Relaxed structures: Sn2Si5

In Sn2Si5, one Si atom in 30 (site 2 of 5) was replaced by B, P or Bi. All runs used one cell of 42 atoms, in which the atoms and the lattice relaxed.

Sn2Si5 (C2/m), relaxed in r2SCAN:
{"group": "C2/m", "cell": {"a": 7.061, "b": 4.077, "c": 23.493, "beta": 95.76}, "sites": [["Si", "4i", 0.0893, 0, 0.2681], ["Si", "4i", 0.1281, 0.5, 0.8843], ["Si", "4i", 0.1616, 0.5, 0.9847], ["Si", "4i", 0.2003, 0, 0.6011], ["Si", "4i", 0.2339, 0, 0.7016], ["Sn", "4i", 0.02, 0.5, 0.5603], ["Sn", "4i", 0.0522, 0, 0.1566]]}

Sn2Si5 (C2/m), relaxed in PBEsol:
{"group": "C2/m", "cell": {"a": 7.04, "b": 4.064, "c": 23.42, "beta": 95.76}, "sites": [["Si", "4i", 0.0893, 0, 0.2682], ["Si", "4i", 0.1281, 0.5, 0.8844], ["Si", "4i", 0.1616, 0.5, 0.9849], ["Si", "4i", 0.2003, 0, 0.6012], ["Si", "4i", 0.234, 0, 0.7018], ["Sn", "4i", 0.02, 0.5, 0.5602], ["Sn", "4i", 0.0523, 0, 0.1568]]}

Sn2Si5 (C2/m), relaxed in r2SCAN+rVV10:
{"group": "C2/m", "cell": {"a": 7.042, "b": 4.066, "c": 23.435, "beta": 95.75}, "sites": [["Si", "4i", 0.0893, 0, 0.2681], ["Si", "4i", 0.1281, 0.5, 0.8843], ["Si", "4i", 0.1616, 0.5, 0.9848], ["Si", "4i", 0.2003, 0, 0.6011], ["Si", "4i", 0.2339, 0, 0.7016], ["Sn", "4i", 0.02, 0.5, 0.5602], ["Sn", "4i", 0.0523, 0, 0.1567]]}

Sn2Si5 (C2/m), relaxed in HSE06:
{"group": "C2/m", "cell": {"a": 7.052, "b": 4.072, "c": 23.464, "beta": 95.75}, "sites": [["Si", "4i", 0.0893, 0, 0.268], ["Si", "4i", 0.1281, 0.5, 0.8842], ["Si", "4i", 0.1616, 0.5, 0.9848], ["Si", "4i", 0.2003, 0, 0.601], ["Si", "4i", 0.2339, 0, 0.7016], ["Sn", "4i", 0.02, 0.5, 0.5602], ["Sn", "4i", 0.0522, 0, 0.1566]]}

B substituting for Si (site 2 of 5) in Sn2Si5 (C2/m), 1 in 30, relaxed in r2SCAN:
42
Lattice="-6.0596 3.4994 0.0024 6.0588 3.498 -0.0048 -2.0061 -1.1582 -23.3169" pbc="T T T"
Si -2.003 1.169 -23
Si 2.03 1.18 -23.002
Si 0.005 4.668 -23.002
Si -2.007 1.167 -20.656
Si 2.026 1.177 -20.658
Si 0.003 4.667 -20.658
Sn -4.029 2.339 -19.678
Sn 0.008 2.339 -19.666
Sn -2.011 5.835 -19.666
Si -4.029 2.339 -17.071
Si 0.007 2.339 -17.064
Si -2.011 5.835 -17.064
Si -6.049 3.505 -16.354
Si 2.029 3.505 -16.359
Si -2.011 3.504 -16.341
Si -6.051 3.503 -14.008
Si -2.014 3.503 -13.989
Si 2.027 3.504 -14.013
Sn -2.01 1.162 -13.014
Sn 2.021 1.176 -13.016
Sn 0.016 4.674 -13.016
Sn -2.012 1.158 -10.2
Sn 2.016 1.177 -10.203
Sn 0.018 4.676 -10.203
Si -4.01 2.35 -9.199
Si -0.01 2.35 -9.2
Si -2.01 5.815 -9.2
Si -3.832 2.453 -6.848
Si -0.2 2.453 -6.85
Si -2.016 5.598 -6.85
Si 0.006 0.004 -6.282
B -2.013 3.503 -6.287
Si 2.025 3.502 -6.284
Sn -2.019 3.5 -3.944
Sn 0.001 0 -3.694
Sn 2.02 3.499 -3.696
Si -2.015 1.226 -2.748
Si -3.985 4.64 -2.748
Si -0.044 4.64 -2.749
Si -2.024 1.18 -0.408
Si -4.03 4.655 -0.408
Si -0.018 4.655 -0.408

B substituting for Si (site 2 of 5) in Sn2Si5 (C2/m), 1 in 30, relaxed in PBEsol:
42
Lattice="-6.0379 3.4871 0.0026 6.037 3.4855 -0.0052 -1.9977 -1.1534 -23.2448" pbc="T T T"
Si -1.993 1.164 -22.937
Si 2.024 1.178 -22.939
Si 0.005 4.651 -22.939
Si -1.998 1.162 -20.596
Si 2.019 1.174 -20.599
Si 0.004 4.651 -20.599
Sn -4.013 2.332 -19.616
Sn 0.008 2.331 -19.601
Sn -2.003 5.815 -19.601
Si -4.013 2.332 -17.017
Si 0.008 2.331 -17.008
Si -2.003 5.814 -17.008
Si -6.025 3.493 -16.308
Si -2.003 3.492 -16.292
Si 2.023 3.494 -16.313
Si -6.029 3.491 -13.967
Si 2.02 3.492 -13.972
Si -2.006 3.49 -13.944
Sn -2.002 1.157 -12.967
Sn 2.013 1.174 -12.969
Sn 0.017 4.658 -12.97
Sn -2.004 1.155 -10.166
Sn 2.01 1.173 -10.169
Sn 0.018 4.659 -10.169
Si -3.997 2.341 -9.16
Si -0.008 2.341 -9.161
Si -2.002 5.796 -9.161
Si -3.809 2.45 -6.814
Si -0.208 2.449 -6.816
Si -2.009 5.568 -6.816
Si 0.006 0.004 -6.274
B -2.007 3.49 -6.267
Si 2.018 3.489 -6.277
Sn -2.011 3.488 -3.944
Sn 0.001 0 -3.69
Sn 2.013 3.487 -3.693
Si -2.007 1.226 -2.744
Si -3.967 4.622 -2.744
Si -0.047 4.622 -2.744
Si -2.017 1.177 -0.407
Si -4.015 4.638 -0.407
Si -0.018 4.638 -0.407

B substituting for Si (site 2 of 5) in Sn2Si5 (C2/m), 1 in 30, relaxed in r2SCAN+rVV10:
42
Lattice="-6.0426 3.4897 0.0025 6.0417 3.4882 -0.0049 -2.0002 -1.1548 -23.2639" pbc="T T T"
Si 2.024 1.177 -22.951
Si 0.004 4.655 -22.951
Si -1.997 1.165 -22.949
Si -2.002 1.163 -20.609
Si 2.02 1.174 -20.611
Si 0.003 4.654 -20.611
Sn -4.017 2.333 -19.631
Sn 0.008 2.332 -19.618
Sn -2.005 5.819 -19.618
Si -4.017 2.333 -17.031
Si 0.007 2.332 -17.024
Si -2.005 5.818 -17.024
Si -6.031 3.495 -16.317
Si -2.005 3.494 -16.303
Si 2.024 3.496 -16.322
Si -6.034 3.494 -13.976
Si -2.008 3.493 -13.955
Si 2.021 3.494 -13.981
Sn -2.004 1.159 -12.98
Sn 2.015 1.173 -12.983
Sn 0.016 4.661 -12.983
Sn -2.006 1.155 -10.179
Sn 2.011 1.174 -10.182
Sn 0.018 4.663 -10.182
Si -3.999 2.343 -9.178
Si -0.009 2.343 -9.179
Si -2.004 5.799 -9.179
Si -3.82 2.447 -6.831
Si -0.2 2.447 -6.833
Si -2.01 5.582 -6.833
Si 0.006 0.004 -6.271
B -2.008 3.493 -6.274
Si 2.02 3.492 -6.273
Sn -2.013 3.49 -3.94
Sn 0.001 0 -3.689
Sn 2.014 3.489 -3.691
Si -2.009 1.224 -2.743
Si -3.973 4.626 -2.743
Si -0.045 4.626 -2.743
Si -2.018 1.177 -0.407
Si -4.019 4.642 -0.407
Si -0.018 4.642 -0.407

B substituting for Si (site 2 of 5) in Sn2Si5 (C2/m), 1 in 30, relaxed in HSE06:
42
Lattice="-6.0469 3.491 0.0001 6.0471 3.4913 -0.0003 -2.0153 -1.1635 -23.3125" pbc="T T T"
Si -2.009 1.16 -22.997
Si 2.016 1.171 -22.997
Si -0.006 4.651 -22.997
Si -2.011 1.16 -20.651
Si 2.015 1.17 -20.651
Si -0.004 4.653 -20.651
Sn -4.03 2.328 -19.671
Sn -0.001 2.328 -19.656
Sn -2.015 5.817 -19.656
Si -4.029 2.329 -17.069
Si -0.001 2.329 -17.06
Si -2.015 5.817 -17.06
Si -6.046 3.491 -16.351
Si 2.016 3.492 -16.351
Si -2.016 3.491 -16.336
Si -6.046 3.491 -14.006
Si -2.016 3.491 -13.985
Si 2.016 3.492 -14.006
Sn -2.015 1.154 -13.007
Sn 2.008 1.169 -13.008
Sn 0.008 4.659 -13.007
Sn -2.015 1.151 -10.199
Sn 2.005 1.171 -10.199
Sn 0.012 4.662 -10.199
Si -4.011 2.339 -9.197
Si -0.019 2.339 -9.196
Si -2.015 5.797 -9.196
Si -3.827 2.445 -6.847
Si -0.204 2.445 -6.847
Si -2.015 5.583 -6.847
Si 0 0 -6.281
B -2.016 3.491 -6.282
Si 2.016 3.491 -6.281
Sn -2.015 3.491 -3.951
Sn 0 0 -3.698
Sn 2.016 3.491 -3.699
Si -2.016 1.222 -2.75
Si -3.981 4.626 -2.75
Si -0.05 4.626 -2.749
Si -2.016 1.179 -0.408
Si -4.018 4.647 -0.408
Si -0.014 4.647 -0.408

P substituting for Si (site 2 of 5) in Sn2Si5 (C2/m), 1 in 30, spin-polarized, relaxed in r2SCAN:
42
Lattice="-6.123 3.5341 0.0008 6.1238 3.5356 -0.0015 -2.0369 -1.176 -23.2859" pbc="T T T"
Si 0.004 4.715 -22.951
Si -2.035 1.179 -22.949
Si 2.046 1.183 -22.95
Si -2.035 1.179 -20.603
Si 2.045 1.183 -20.604
Si 0.003 4.715 -20.604
Sn -4.078 2.359 -19.651
Sn 0.004 2.359 -19.646
Sn 4.087 2.359 -19.647
Si -4.079 2.358 -17.043
Si 0.004 2.359 -17.041
Si 4.086 2.36 -17.042
Si 0.003 0.002 -16.336
Si -2.038 3.536 -16.336
Si 2.045 3.537 -16.337
Si 0.004 0.002 -13.99
Si -2.038 3.536 -13.986
Si 2.045 3.538 -13.99
Sn -2.037 1.178 -13.035
Sn 2.043 1.182 -13.036
Sn 0.005 4.716 -13.037
Sn -2.04 1.175 -10.209
Sn 2.039 1.181 -10.21
Sn 0.006 4.716 -10.209
Si -4.073 2.361 -9.257
Si -0.006 2.362 -9.259
Si -2.039 5.883 -9.259
Si -4.111 2.339 -6.921
Si 0.029 2.34 -6.924
Si 4.083 2.39 -6.925
P -2.039 3.535 -6.272
Si -0.002 0.003 -6.244
Si 2.043 3.532 -6.245
Sn 0 0.001 -3.662
Sn -2.041 3.534 -3.663
Sn 2.042 3.535 -3.663
Si -2.041 1.172 -2.721
Si 2.036 1.182 -2.722
Si 0.006 4.717 -2.723
Si -2.04 1.187 -0.373
Si -4.073 4.709 -0.373
Si -0.007 4.709 -0.374

P substituting for Si (site 2 of 5) in Sn2Si5 (C2/m), 1 in 30, spin-polarized, relaxed in PBEsol:
42
Lattice="-6.1037 3.5227 0.001 6.1048 3.5246 -0.0019 -2.0293 -1.1716 -23.2034" pbc="T T T"
Si -2.026 1.176 -22.874
Si 2.04 1.181 -22.875
Si 0.005 4.701 -22.877
Si -2.027 1.175 -20.532
Si 2.039 1.181 -20.533
Si 0.004 4.7 -20.534
Sn -4.064 2.352 -19.581
Sn 0.005 2.353 -19.574
Sn -2.029 5.874 -19.574
Si -4.066 2.351 -16.981
Si 0.005 2.352 -16.978
Si 4.074 2.352 -16.979
Si 0.004 0.002 -16.285
Si -2.03 3.525 -16.282
Si 2.039 3.526 -16.286
Si 0.005 0.002 -13.944
Si -2.031 3.525 -13.936
Si 2.04 3.527 -13.945
Sn -2.029 1.173 -12.988
Sn 2.036 1.18 -12.989
Sn 0.007 4.702 -12.99
Sn -2.033 1.169 -10.175
Sn 2.031 1.179 -10.176
Sn 0.009 4.703 -10.176
Si -4.057 2.355 -9.222
Si -0.008 2.356 -9.225
Si -2.032 5.862 -9.225
Si -4.087 2.338 -6.89
Si 0.019 2.339 -6.894
Si 4.071 2.37 -6.894
P -2.032 3.524 -6.25
Si -0.002 0.003 -6.225
Si 2.037 3.521 -6.226
Sn 0 0 -3.651
Sn -2.035 3.523 -3.652
Sn 2.036 3.524 -3.652
Si -2.034 1.168 -2.709
Si 2.029 1.178 -2.71
Si 0.007 4.702 -2.71
Si -2.033 1.184 -0.365
Si -4.059 4.693 -0.365
Si -0.007 4.694 -0.366

P substituting for Si (site 2 of 5) in Sn2Si5 (C2/m), 1 in 30, spin-polarized, relaxed in r2SCAN+rVV10:
42
Lattice="-6.1066 3.5245 0.0009 6.1076 3.5262 -0.0018 -2.0307 -1.1724 -23.2229" pbc="T T T"
Si -2.028 1.176 -22.889
Si 2.041 1.181 -22.89
Si 0.004 4.703 -22.891
Si -2.028 1.176 -20.547
Si 2.041 1.181 -20.548
Si 0.004 4.702 -20.549
Sn -4.066 2.353 -19.596
Sn 0.005 2.353 -19.591
Sn 4.077 2.353 -19.592
Si -4.068 2.352 -16.996
Si 0.005 2.353 -16.994
Si 4.076 2.353 -16.994
Si 0.004 0.002 -16.293
Si -2.031 3.527 -16.292
Si 2.04 3.528 -16.294
Si 0.005 0.002 -13.951
Si 2.04 3.529 -13.952
Si -2.032 3.527 -13.946
Sn -2.031 1.175 -12.997
Sn 2.038 1.18 -12.998
Sn 0.006 4.704 -12.998
Sn -2.034 1.171 -10.184
Sn 2.033 1.179 -10.185
Sn 0.007 4.704 -10.184
Si -4.061 2.355 -9.232
Si -0.006 2.356 -9.235
Si -2.033 5.867 -9.235
Si -4.097 2.335 -6.9
Si 0.027 2.336 -6.904
Si 4.072 2.381 -6.904
P -2.034 3.526 -6.257
Si -0.002 0.003 -6.229
Si 2.038 3.522 -6.23
Sn 0 0.001 -3.654
Sn -2.036 3.525 -3.657
Sn 2.037 3.525 -3.655
Si -2.035 1.169 -2.715
Si 2.031 1.178 -2.716
Si 0.006 4.704 -2.717
Si -2.035 1.184 -0.371
Si -4.062 4.696 -0.371
Si -0.007 4.696 -0.372

P substituting for Si (site 2 of 5) in Sn2Si5 (C2/m), 1 in 30, spin-polarized, relaxed in HSE06:
42
Lattice="-6.1147 3.5302 -0.0002 6.1148 3.5304 0.0004 -2.0393 -1.1774 -23.2496" pbc="T T T"
Si -2.037 1.175 -22.916
Si 2.038 1.179 -22.916
Si -0.002 4.706 -22.916
Si -2.037 1.175 -20.569
Si 2.037 1.179 -20.569
Si -0.002 4.706 -20.569
Sn -4.077 2.353 -19.62
Sn -0.001 2.353 -19.614
Sn 4.076 2.352 -19.614
Si -4.078 2.353 -17.017
Si -0.001 2.353 -17.014
Si 4.076 2.353 -17.014
Si -0.001 -0.001 -16.31
Si -2.039 3.53 -16.309
Si 2.037 3.53 -16.309
Si -0.001 -0.001 -13.963
Si -2.04 3.529 -13.958
Si 2.037 3.53 -13.962
Sn -2.039 1.174 -13.011
Sn 2.035 1.177 -13.011
Sn 0.001 4.707 -13.011
Sn -2.039 1.171 -10.191
Sn 2.033 1.179 -10.191
Sn 0.005 4.71 -10.192
Si -4.069 2.358 -9.245
Si -0.009 2.358 -9.246
Si -2.039 5.873 -9.246
Si -4.102 2.339 -6.908
Si 0.024 2.341 -6.909
Si 4.077 2.381 -6.908
P -2.038 3.531 -6.265
Si -0.001 0 -6.236
Si 2.038 3.529 -6.236
Sn 0 0 -3.659
Sn -2.037 3.531 -3.667
Sn 2.039 3.53 -3.658
Si -2.038 1.172 -2.723
Si 2.034 1.18 -2.722
Si 0.005 4.71 -2.722
Si -2.038 1.186 -0.374
Si -4.068 4.703 -0.374
Si -0.008 4.703 -0.373

Bi substituting for Si (site 2 of 5) in Sn2Si5 (C2/m), 1 in 30, spin-polarized, relaxed in r2SCAN:
42
Lattice="-6.1673 3.5594 0.0006 6.1685 3.5614 -0.0013 -2.0523 -1.1849 -23.4277" pbc="T T T"
Si -2.059 1.193 -23.039
Si -4.107 4.74 -23.039
Si 0.011 4.753 -23.041
Si -2.057 1.193 -20.692
Si -4.106 4.742 -20.692
Si 0.008 4.751 -20.693
Sn 0.006 2.375 -19.758
Sn 4.116 2.378 -19.758
Sn -4.11 2.374 -19.742
Si -4.111 2.373 -17.138
Si 0.007 2.374 -17.148
Si 4.116 2.379 -17.149
Si -2.051 3.562 -16.462
Si 0.002 0.002 -16.437
Si 2.059 3.561 -16.438
Si 0.002 0.002 -14.086
Si -2.051 3.562 -14.12
Si 2.06 3.562 -14.086
Sn -2.053 1.202 -13.16
Sn -4.096 4.741 -13.16
Sn -0.007 4.743 -13.161
Sn -2.055 1.21 -10.331
Sn -4.091 4.735 -10.331
Sn -0.016 4.738 -10.331
Si -4.14 2.356 -9.388
Si 0.032 2.357 -9.394
Si 4.114 2.41 -9.394
Si -4.368 2.225 -7.062
Si 0.261 2.223 -7.069
Si 4.113 2.675 -7.07
Si -0.001 0.004 -6.285
Bi -2.054 3.561 -6.336
Si 2.059 3.558 -6.285
Sn -0.001 0 -3.664
Sn 2.056 3.56 -3.665
Sn -2.057 3.559 -3.445
Si -2.057 1.147 -2.665
Si 2.021 1.206 -2.666
Si 0.034 4.766 -2.668
Si -2.056 1.171 -0.316
Si 2.043 1.195 -0.316
Si 0.014 4.755 -0.318

Bi substituting for Si (site 2 of 5) in Sn2Si5 (C2/m), 1 in 30, spin-polarized, relaxed in PBEsol:
42
Lattice="-6.1483 3.5479 0.0011 6.1499 3.5506 -0.0021 -2.0437 -1.1799 -23.349" pbc="T T T"
Si -2.052 1.191 -22.966
Si -4.092 4.725 -22.966
Si 0.015 4.74 -22.968
Si -2.05 1.191 -20.623
Si -4.091 4.727 -20.623
Si 0.011 4.738 -20.624
Sn -4.096 2.367 -19.67
Sn 0.008 2.368 -19.689
Sn 4.106 2.373 -19.69
Si -4.098 2.366 -17.074
Si 0.009 2.367 -17.087
Si 4.105 2.374 -17.089
Si 0.003 0.003 -16.388
Si -2.043 3.552 -16.416
Si 2.055 3.551 -16.389
Si -2.043 3.552 -14.078
Si 0.004 0.004 -14.041
Si 2.055 3.551 -14.042
Sn -2.046 1.2 -13.117
Sn -4.081 4.726 -13.117
Sn -0.006 4.728 -13.119
Sn -2.048 1.206 -10.3
Sn -4.078 4.721 -10.3
Sn -0.013 4.724 -10.301
Si -4.124 2.351 -9.356
Si 0.031 2.351 -9.364
Si 4.102 2.401 -9.365
Si -4.351 2.22 -7.034
Si 0.26 2.218 -7.045
Si 4.102 2.666 -7.046
Si 0 0.005 -6.259
Si 2.055 3.547 -6.26
Bi -2.046 3.551 -6.319
Sn -0.001 0 -3.652
Sn 2.05 3.548 -3.653
Sn -2.051 3.548 -3.432
Si -2.051 1.141 -2.653
Si 2.013 1.203 -2.654
Si 0.035 4.752 -2.657
Si -2.049 1.167 -0.307
Si 2.037 1.191 -0.308
Si 0.015 4.74 -0.31

Bi substituting for Si (site 2 of 5) in Sn2Si5 (C2/m), 1 in 30, spin-polarized, relaxed in r2SCAN+rVV10:
42
Lattice="-6.1509 3.55 0.0007 6.152 3.5519 -0.0015 -2.0463 -1.1814 -23.361" pbc="T T T"
Si -2.054 1.19 -22.977
Si -4.096 4.727 -22.977
Si 0.011 4.741 -22.978
Si -2.051 1.19 -20.633
Si -4.095 4.73 -20.633
Si 0.008 4.739 -20.635
Sn -4.099 2.367 -19.684
Sn 0.006 2.368 -19.7
Sn 4.105 2.372 -19.701
Si -4.1 2.367 -17.088
Si 0.007 2.368 -17.098
Si 4.105 2.374 -17.099
Si 0.002 0.002 -16.391
Si -2.045 3.553 -16.417
Si 2.054 3.552 -16.392
Si -2.045 3.553 -14.079
Si 0.003 0.003 -14.043
Si 2.055 3.552 -14.044
Sn -2.047 1.2 -13.12
Sn -4.084 4.728 -13.12
Sn -0.007 4.73 -13.12
Sn -2.05 1.207 -10.303
Sn -4.08 4.722 -10.303
Sn -0.016 4.725 -10.303
Si -4.129 2.35 -9.361
Si 0.032 2.351 -9.368
Si 4.103 2.403 -9.368
Si -4.355 2.22 -7.039
Si 0.262 2.218 -7.048
Si 4.103 2.669 -7.049
Si 0 0.004 -6.264
Si 2.054 3.549 -6.265
Bi -2.047 3.552 -6.322
Sn -0.001 0 -3.655
Sn 2.05 3.55 -3.656
Sn -2.052 3.549 -3.441
Si -2.052 1.143 -2.659
Si 2.015 1.203 -2.66
Si 0.033 4.753 -2.662
Si -2.05 1.168 -0.314
Si 2.037 1.192 -0.315
Si 0.014 4.742 -0.316
